Computed properties of MgIn2SiO6 (P-6m2)

This crystal was built from MgIn2GeO6 (P-6m2; itself made from InGaO3 by substitution) by replacing Ge by Si.

PBE: plane-wave DFT (VASP), gave the structure
MACE-MPA-0: machine-learned potential, relaxed for itself

Computing times, on virtual CPUs of a shared server
Method | k-points | One run
PBE (VASP) | 8×8×2 | 2 min on 1 CPU
MACE-MPA-0 | n/a | under 1 s on 1 CPU
One run is the wall time to compute the 10-atom cell from scratch, at fixed geometry with those k-points, plus any analysis of its bands, orbitals and charges, which differs between methods.

A machine-learned potential finds that this structure, once disturbed, distorts and gains at least 154 meV per atom.

The crystal is hexagonal (P-6m2). Its primitive cell in POSCAR format:
MgIn2SiO6
1.0
3.4129 0 0
-1.7065 2.9557 0
0 0 11.7087
O Mg Si In
6 1 1 2
Direct
0.3333 0.6667 0.1417
0.6667 0.3333 0.6827
0.6667 0.3333 0.3173
0.3333 0.6667 0.8583
0 0 0
0 0 0.5
0.6667 0.3333 0.5
0.3333 0.6667 0
0 0 0.2576
0 0 0.7424

Mg has 5 O at 1.97 to 2.14 Å; In has 6 O at 2.09 to 2.39 Å; Si has 5 O at 1.66 to 1.97 Å.

Band gap (eV): PBE gives 0.31
Formation energy (eV/atom): PBE gives −1.906, MACE-MPA-0 gives −2.065
Volume per atom (Å³): PBE gives 11.81, MACE-MPA-0 gives 11.84
Harmonic-mean electron mass (m_e): PBE gives 0.182

In PBE the gap is indirect; the valence edge is mainly O p; the conduction edge is mainly In s and O s.

At 0 K, MACE-MPA-0 finds almost no stiffness against one strain.